Relaxed structures: NbN

Films of NbN with (11-20) faces were cut to different thicknesses. Each has the bulk's composition, and bare surfaces. The in-plane lattice was held at the bulk's, and all atoms relaxed.

The (11-20) surface of NbN (P-6m2), 5.9 Å film, relaxed in r2SCAN:
8
Lattice="5.1154 0 0 0 2.8757 0 0 0 17.4029" pbc="T T F"
Nb 0.727 1.438 6.586
N 4.378 0 6.652
N 1.715 0 7.917
Nb 3.411 1.438 7.94
N 4.272 0 9.486
Nb 0.853 1.438 9.463
N 1.82 0 10.751
Nb 3.285 1.438 10.817

The (11-20) surface of NbN (P-6m2), 7.3 Å film, relaxed in r2SCAN:
10
Lattice="5.1154 0 0 0 2.8757 0 0 0 18.8705" pbc="T T F"
Nb 0.736 1.438 6.575
N 4.387 0 6.651
N 1.719 0 7.929
Nb 3.409 1.438 7.941
N 4.23 0 9.435
Nb 0.845 1.438 9.435
N 1.719 0 10.941
Nb 3.409 1.438 10.93
N 4.387 0 12.22
Nb 0.736 1.438 12.296

The (11-20) surface of NbN (P-6m2), 8.8 Å film, relaxed in r2SCAN:
12
Lattice="5.1154 0 0 0 2.8757 0 0 0 20.3381" pbc="T T F"
N 4.39 0 6.636
Nb 0.739 1.438 6.568
N 1.721 0 7.936
Nb 3.412 1.438 7.93
N 4.243 0 9.438
Nb 0.841 1.438 9.434
N 1.685 0 10.9
Nb 3.399 1.438 10.904
N 4.278 0 12.402
Nb 0.854 1.438 12.408
N 1.832 0 13.702
Nb 3.297 1.438 13.77

The (11-20) surface of NbN (P-6m2), 10.3 Å film, relaxed in r2SCAN:
14
Lattice="5.1154 0 0 0 2.8757 0 0 0 21.8057" pbc="T T F"
N 4.391 0 6.636
Nb 0.741 1.438 6.566
N 1.721 0 7.93
Nb 3.414 1.438 7.931
N 4.247 0 9.437
Nb 0.846 1.438 9.426
N 1.695 0 10.903
Nb 3.394 1.438 10.903
N 4.247 0 12.368
Nb 0.846 1.438 12.379
N 1.721 0 13.876
Nb 3.414 1.438 13.875
N 4.391 0 15.169
Nb 0.741 1.438 15.239
